Crystal record: CuAg3Cd2Sn2Se8 (C2)

This crystal was modelled from Cu2CdSnSe4 (I-42m) by replacing 75% of the Cu by Ag in an ordered pattern.

VASP relaxed the cell in PBEsol, with PBE PAW potentials (Cu, Se, Ag, Cd, Sn_d), a 500 eV cutoff, Gaussian smearing of 0.02 eV. That geometry also served for the hybrid HSE06 (VASP). A copy was also relaxed with the machine-learned potential PET-OMat-S.

Computing times, on virtual CPUs of a shared Intel Xeon server
Method | k-points | One run
PBEsol (VASP) | 4×4×3 | 3.6 min on 4 CPUs
B1WC (VASP) | 2×2×2 | 5.2 min on 8 CPUs
HSE06 (VASP) | 2×2×2 | 5 min on 8 CPUs
PET-OMat-S | n/a | under 1 s on 1 CPU
One run is the wall time to compute the 16-atom cell from scratch, at fixed geometry with those k-points, plus any analysis of its bands, orbitals and charges, which differs between methods.

Method | Band gap (eV) | Formation energy (eV/atom) | Volume per atom (Å³) | Bulk modulus (GPa)
PBEsol | 0.00 | −0.300 | 26.39 | n/a
HSE06 | 0.63 | n/a | n/a | n/a
PET-OMat-S | n/a | −0.351 | 27.95 | 46

It has no band gap in PBEsol.

At 0 K, PET-OMat-S finds no imaginary vibration at the zone centre.

data_CuAg3Cd2Sn2Se8
_symmetry_space_group_name_H-M 'C2'
_symmetry_Int_Tables_number 5
_cell_length_a 8.434
_cell_length_b 11.871
_cell_length_c 8.435
_cell_angle_alpha 90
_cell_angle_beta 90.01
_cell_angle_gamma 90
loop_
_atom_site_label
_atom_site_fract_x
_atom_site_fract_y
_atom_site_fract_z
Ag1 0 0.9901 0.5
Ag2 0 0.5106 0
Cu1 0 0.9978 0
Ag3 0 0.5019 0.5
Se1 0.2471 0.1239 0.5061
Se2 0.2676 0.6142 0.0058
Se3 0.0074 0.882 0.2328
Se4 0.0042 0.38 0.7527
Cd1 0.2511 0.2499 0.2465
Sn1 0.2535 0.7499 0.2462

Cd has 4 Se at 2.65 to 2.67 Å; Cu has 4 Se at 2.40 Å; Ag has 4 Se at 2.57 to 2.62 Å.